Relaxed structures: GaN

A uniaxial stress strained GaN along [11-20]. Positive strain is tensile. The atoms and the rest of the lattice relaxed, so that the only stress is the imposed one.

GaN (P63mc), +0.5% uniaxial strain along [11-20], relaxed in PBEsol:
{"group": "Cmc2_1", "cell": {"a": 3.198, "b": 5.503, "c": 5.181}, "sites": [["Ga", "4a", 0, 0.3331, 0.9985], ["N", "4a", 0, 0.3327, 0.6215]]}

GaN (P63mc), +1% uniaxial strain along [11-20], relaxed in PBEsol:
{"group": "Cmc2_1", "cell": {"a": 3.214, "b": 5.494, "c": 5.177}, "sites": [["Ga", "4a", 0, 0.333, 0.9987], ["N", "4a", 0, 0.332, 0.6213]]}

GaN (P63mc), +1.5% uniaxial strain along [11-20], relaxed in PBEsol:
{"group": "Cmc2_1", "cell": {"a": 3.23, "b": 5.485, "c": 5.172}, "sites": [["Ga", "4a", 0, 0.3328, 0.9989], ["N", "4a", 0, 0.3313, 0.6211]]}

GaN (P63mc), +1.5% uniaxial strain along [11-20], other dimensions held, relaxed in PBEsol:
{"group": "Cmc2_1", "cell": {"a": 3.23, "b": 5.512, "c": 5.185}, "sites": [["Ga", "4a", 0, 0.333, 0.9989], ["N", "4a", 0, 0.3319, 0.6211]]}
